Relaxed structures: MgPbSnSe3

Films of MgPbSnSe3 with (11-20) faces were cut to different thicknesses. Each has the bulk's composition, and bare surfaces. The in-plane lattice was held at the bulk's, and all atoms relaxed.

MgPbSnSe3 (P3m1), relaxed in HSE06:
{"group": "P3m1", "cell": {"a": 4.163, "c": 10.305}, "sites": [["Mg", "1a", 0, 0, 0.3347], ["Pb", "1b", "1/3", "2/3", 0.0079], ["Se", "1a", 0, 0, 0.8274], ["Se", "1b", "1/3", "2/3", 0.4791], ["Se", "1c", "2/3", "1/3", 0.1958], ["Sn", "1c", "2/3", "1/3", 0.6552]]}

The (11-20) surface of MgPbSnSe3 (P3m1), 4.1 Å film, relaxed in HSE06:
12
Lattice="10.3054 0 0 0 7.2116 0 0 0 15.0665" pbc="T T F"
Sn 3.481 1.124 6.549
Pb 10.228 3.473 6.47
Se 5.204 4.157 6.528
Se 8.54 0.811 6.571
Se 1.797 6 6.8
Mg 6.819 6.07 7.388
Mg 6.819 2.464 7.679
Se 1.797 2.394 8.266
Se 5.204 0.551 8.539
Se 8.54 4.417 8.495
Sn 3.481 4.729 8.518
Pb 10.228 7.079 8.597

The (11-20) surface of MgPbSnSe3 (P3m1), 4.1 Å film, relaxed in PBEsol:
12
Lattice="10.1995 0 0 0 7.1587 0 0 0 15.0665" pbc="T T F"
Se 8.441 0.788 6.526
Pb 10.149 3.455 6.528
Se 5.129 4.064 6.504
Sn 3.447 1.211 6.586
Se 1.771 5.963 6.695
Mg 6.761 5.996 7.369
Mg 6.761 2.416 7.698
Se 1.771 2.384 8.371
Se 8.441 4.367 8.541
Sn 3.447 4.79 8.48
Pb 10.149 7.034 8.539
Se 5.129 0.484 8.563

The (11-20) surface of MgPbSnSe3 (P3m1), 4.1 Å film, relaxed in r2SCAN:
12
Lattice="10.3419 0 0 0 7.2112 0 0 0 15.0665" pbc="T T F"
Pb 10.255 3.465 6.45
Sn 3.493 1.092 6.536
Se 5.229 4.179 6.53
Se 8.573 0.818 6.58
Se 1.805 5.996 6.828
Mg 6.841 6.084 7.392
Mg 6.841 2.478 7.674
Se 1.805 2.39 8.239
Se 5.229 0.573 8.536
Se 8.573 4.423 8.486
Sn 3.493 4.698 8.531
Pb 10.255 7.071 8.617

The (11-20) surface of MgPbSnSe3 (P3m1), 6.2 Å film, relaxed in HSE06:
18
Lattice="10.3054 0 0 0 7.2116 0 0 0 17.1331" pbc="T T F"
Sn 3.167 1.005 6.449
Pb 10.068 3.191 6.444
Se 1.82 6.101 6.363
Se 8.244 1.092 6.628
Se 5.643 4.038 6.568
Mg 6.895 6.15 6.96
Se 5.094 0.286 8.567
Se 1.666 2.43 8.567
Mg 6.811 2.578 8.567
Se 8.706 4.571 8.567
Sn 3.88 4.838 8.567
Pb 0.069 7.046 8.567
Mg 6.895 6.15 10.173
Se 8.244 1.092 10.505
Se 5.643 4.038 10.565
Sn 3.167 1.005 10.684
Pb 10.068 3.191 10.689
Se 1.82 6.101 10.77

The (11-20) surface of MgPbSnSe3 (P3m1), 6.2 Å film, relaxed in PBEsol:
18
Lattice="10.1995 0 0 0 7.1587 0 0 0 17.1331" pbc="T T F"
Sn 3.133 1.002 6.456
Pb 10.048 3.219 6.453
Se 1.813 5.982 6.459
Se 8.165 1.113 6.634
Se 5.533 3.969 6.578
Mg 6.818 6.086 6.962
Se 5.025 0.279 8.567
Se 1.73 2.437 8.567
Mg 6.726 2.552 8.567
Se 8.62 4.558 8.567
Sn 3.763 4.819 8.567
Pb 0.012 7.041 8.567
Mg 6.818 6.086 10.171
Se 8.165 1.113 10.499
Se 5.533 3.969 10.555
Sn 3.133 1.002 10.677
Pb 10.048 3.219 10.68
Se 1.813 5.982 10.674

The (11-20) surface of MgPbSnSe3 (P3m1), 6.2 Å film, relaxed in r2SCAN:
18
Lattice="10.3419 0 0 0 7.2112 0 0 0 17.1331" pbc="T T F"
Sn 3.166 1.011 6.442
Pb 10.112 3.199 6.44
Se 1.834 6.088 6.379
Se 8.279 1.09 6.624
Se 5.661 4.037 6.567
Mg 6.916 6.155 6.954
Se 5.114 0.282 8.567
Se 1.681 2.432 8.567
Mg 6.834 2.573 8.567
Se 8.726 4.577 8.567
Sn 3.896 4.835 8.567
Pb 0.063 7.042 8.567
Mg 6.916 6.155 10.179
Se 8.279 1.09 10.509
Se 5.661 4.037 10.566
Sn 3.166 1.011 10.691
Pb 10.112 3.199 10.693
Se 1.834 6.088 10.755

The (11-20) surface of MgPbSnSe3 (P3m1), 8.3 Å film, relaxed in HSE06:
24
Lattice="10.3054 0 0 0 7.2116 0 0 0 19.1996" pbc="T T F"
Se 8.481 0.832 6.234
Sn 3.393 1.12 6.246
Pb 10.234 3.476 6.214
Se 5.3 4.121 6.164
Se 1.799 6.005 6.255
Mg 6.861 6.055 7.012
Mg 6.811 2.437 7.406
Se 1.764 2.402 8.054
Sn 3.522 4.864 8.079
Se 5.177 0.452 8.189
Se 8.524 4.415 8.246
Pb 10.272 7.091 8.232
Se 8.524 0.809 10.953
Pb 10.272 3.486 10.968
Se 5.177 4.058 11.011
Sn 3.522 1.258 11.121
Se 1.764 6.008 11.145
Mg 6.811 6.043 11.794
Mg 6.861 2.449 12.187
Se 1.799 2.399 12.945
Se 5.3 0.516 13.036
Se 8.481 4.438 12.966
Sn 3.393 4.726 12.954
Pb 10.234 7.081 12.985

The (11-20) surface of MgPbSnSe3 (P3m1), 8.3 Å film, relaxed in PBEsol:
24
Lattice="10.1995 0 0 0 7.1587 0 0 0 19.1996" pbc="T T F"
Se 1.785 5.974 6.253
Se 8.326 0.876 6.365
Pb 10.139 3.489 6.391
Se 5.256 4.006 6.354
Sn 3.401 1.126 6.455
Mg 6.791 5.995 7.141
Mg 6.747 2.41 7.736
Sn 3.447 4.861 8.201
Se 1.748 2.392 8.256
Pb 10.188 7.04 8.28
Se 5.126 0.35 8.456
Se 8.444 4.433 8.452
Se 8.444 0.853 10.748
Se 5.126 3.93 10.744
Pb 10.188 3.46 10.92
Se 1.748 5.971 10.944
Sn 3.447 1.282 10.998
Mg 6.747 5.989 11.463
Mg 6.791 2.416 12.058
Sn 3.401 4.705 12.744
Se 5.256 0.427 12.846
Se 8.326 4.456 12.834
Pb 10.139 7.069 12.809
Se 1.785 2.395 12.947

The (11-20) surface of MgPbSnSe3 (P3m1), 8.3 Å film, relaxed in r2SCAN:
24
Lattice="10.3419 0 0 0 7.2112 0 0 0 19.1996" pbc="T T F"
Pb 10.248 3.473 6.234
Se 5.342 4.13 6.2
Se 8.506 0.841 6.285
Sn 3.403 1.1 6.255
Se 1.809 6.001 6.255
Mg 6.888 6.064 7.054
Mg 6.831 2.442 7.464
Se 1.769 2.403 8.058
Sn 3.527 4.855 8.09
Se 5.195 0.455 8.218
Se 8.551 4.423 8.292
Pb 10.324 7.082 8.264
Se 8.551 0.817 10.908
Pb 10.324 3.476 10.935
Se 5.195 4.06 10.981
Sn 3.527 1.249 11.109
Se 1.769 6.009 11.141
Mg 6.831 6.047 11.735
Mg 6.888 2.458 12.145
Se 1.809 2.395 12.944
Se 8.506 4.447 12.915
Sn 3.403 4.705 12.945
Se 5.342 0.524 12.999
Pb 10.248 7.079 12.966

The (11-20) surface of MgPbSnSe3 (P3m1), 10.3 Å film, relaxed in HSE06:
30
Lattice="10.3054 0 0 0 7.2116 0 0 0 21.2661" pbc="T T F"
Pb 9.934 3.245 6.19
Sn 3.42 0.915 6.279
Se 1.915 5.975 6.321
Se 5.567 4.036 6.543
Se 8.128 1.069 6.587
Mg 6.911 6.072 7.19
Se 1.762 2.401 7.904
Sn 3.601 4.781 8.252
Pb 0.031 7.115 8.349
Se 8.773 4.55 8.422
Mg 6.813 2.572 8.489
Se 5.101 0.307 8.609
Se 8.311 1.1 10.633
Sn 3.227 1.17 10.633
Pb 10.284 3.382 10.633
Se 5.752 3.907 10.633
Se 1.774 6.167 10.633
Mg 6.474 6.372 10.633
Se 5.101 0.307 12.658
Mg 6.813 2.572 12.777
Se 8.773 4.55 12.844
Pb 0.031 7.115 12.917
Sn 3.601 4.781 13.014
Se 1.762 2.401 13.362
Mg 6.911 6.072 14.076
Se 8.128 1.069 14.679
Se 5.567 4.036 14.723
Se 1.915 5.975 14.945
Sn 3.42 0.915 14.987
Pb 9.934 3.245 15.076

The (11-20) surface of MgPbSnSe3 (P3m1), 10.3 Å film, relaxed in PBEsol:
30
Lattice="10.1995 0 0 0 7.1587 0 0 0 21.2661" pbc="T T F"
Sn 3.375 0.91 6.397
Pb 9.845 3.392 6.396
Se 1.826 5.927 6.396
Se 8.096 1.093 6.603
Se 5.518 3.945 6.576
Mg 6.833 6.039 7.155
Se 1.745 2.417 8.075
Sn 3.58 4.77 8.333
Pb 10.183 7.113 8.435
Mg 6.739 2.48 8.524
Se 5.069 0.215 8.655
Se 8.545 4.613 8.651
Se 8.204 1.11 10.633
Sn 3.247 1.179 10.633
Pb 0.186 3.46 10.633
Se 5.467 3.719 10.633
Se 1.781 6.037 10.633
Mg 6.696 6.048 10.633
Se 5.069 0.215 12.611
Se 8.545 4.613 12.615
Mg 6.739 2.48 12.742
Pb 10.183 7.113 12.831
Sn 3.58 4.77 12.933
Se 1.745 2.417 13.191
Mg 6.833 6.039 14.111
Se 8.096 1.093 14.664
Se 5.518 3.945 14.69
Sn 3.375 0.91 14.869
Pb 9.845 3.392 14.87
Se 1.826 5.927 14.87

The (11-20) surface of MgPbSnSe3 (P3m1), 10.3 Å film, relaxed in r2SCAN:
30
Lattice="10.3419 0 0 0 7.2112 0 0 0 21.2661" pbc="T T F"
Pb 9.97 3.246 6.175
Sn 3.434 0.91 6.264
Se 1.921 5.969 6.323
Se 5.586 4.038 6.543
Se 8.162 1.065 6.582
Mg 6.935 6.076 7.183
Se 1.774 2.402 7.885
Sn 3.604 4.764 8.246
Pb 0.031 7.112 8.35
Se 8.805 4.55 8.415
Mg 6.837 2.572 8.487
Se 5.119 0.313 8.602
Se 8.335 1.098 10.633
Sn 3.238 1.178 10.633
Pb 10.321 3.378 10.633
Se 5.788 3.915 10.633
Se 1.781 6.172 10.633
Mg 6.477 6.39 10.633
Se 5.119 0.313 12.664
Mg 6.837 2.572 12.779
Se 8.805 4.55 12.852
Pb 0.031 7.112 12.916
Sn 3.604 4.764 13.02
Se 1.774 2.402 13.381
Mg 6.935 6.076 14.083
Se 8.162 1.065 14.684
Se 5.586 4.038 14.723
Se 1.921 5.969 14.943
Sn 3.434 0.91 15.002
Pb 9.97 3.246 15.092
